Relaxed structures: PuRh3

Films of PuRh3 with (111) faces were cut to different thicknesses. Each has the bulk's composition, and bare surfaces. The in-plane lattice was held at the bulk's, and all atoms relaxed.

The (111) surface of PuRh3 (Pm-3m), 4.5 Å film, relaxed in LDA:
8
Lattice="5.5254 0 0 -2.7627 4.7851 0 0 0 15.2705" pbc="T T F"
Pu 2.763 1.595 6.335
Rh 0 1.656 6.623
Rh -1.329 3.957 6.623
Rh 1.329 3.957 6.623
Rh 1.434 0.828 8.647
Rh 4.091 0.828 8.647
Rh 2.763 3.129 8.647
Pu 0 3.19 8.935

The (111) surface of PuRh3 (Pm-3m), 6.8 Å film, relaxed in LDA:
12
Lattice="5.5254 0 0 -2.7627 4.7851 0 0 0 17.541" pbc="T T F"
Pu 2.763 1.595 6.4
Rh 0 1.62 6.606
Rh -1.36 3.975 6.606
Rh 1.36 3.975 6.606
Rh 1.381 0.798 8.77
Rh 4.144 0.798 8.77
Pu 0 3.19 8.77
Rh 2.763 3.19 8.77
Rh -1.36 2.405 10.935
Rh 1.36 2.405 10.935
Rh 0 4.76 10.935
Pu 0 0 11.141

The (111) surface of PuRh3 (Pm-3m), 9.1 Å film, relaxed in LDA:
16
Lattice="5.5254 0 0 -2.7627 4.7851 0 0 0 19.8114" pbc="T T F"
Pu 2.763 1.595 6.389
Rh 0 1.624 6.615
Rh -1.357 3.973 6.615
Rh 1.357 3.973 6.615
Rh 1.386 0.8 8.78
Rh 4.14 0.8 8.78
Pu 0 3.19 8.807
Rh 2.763 3.185 8.78
Pu 0 0 11.005
Rh 2.763 0.005 11.031
Rh 1.386 2.39 11.031
Rh 4.14 2.39 11.031
Rh 0 1.566 13.197
Rh -1.406 4.002 13.197
Rh 1.406 4.002 13.197
Pu 2.763 1.595 13.422
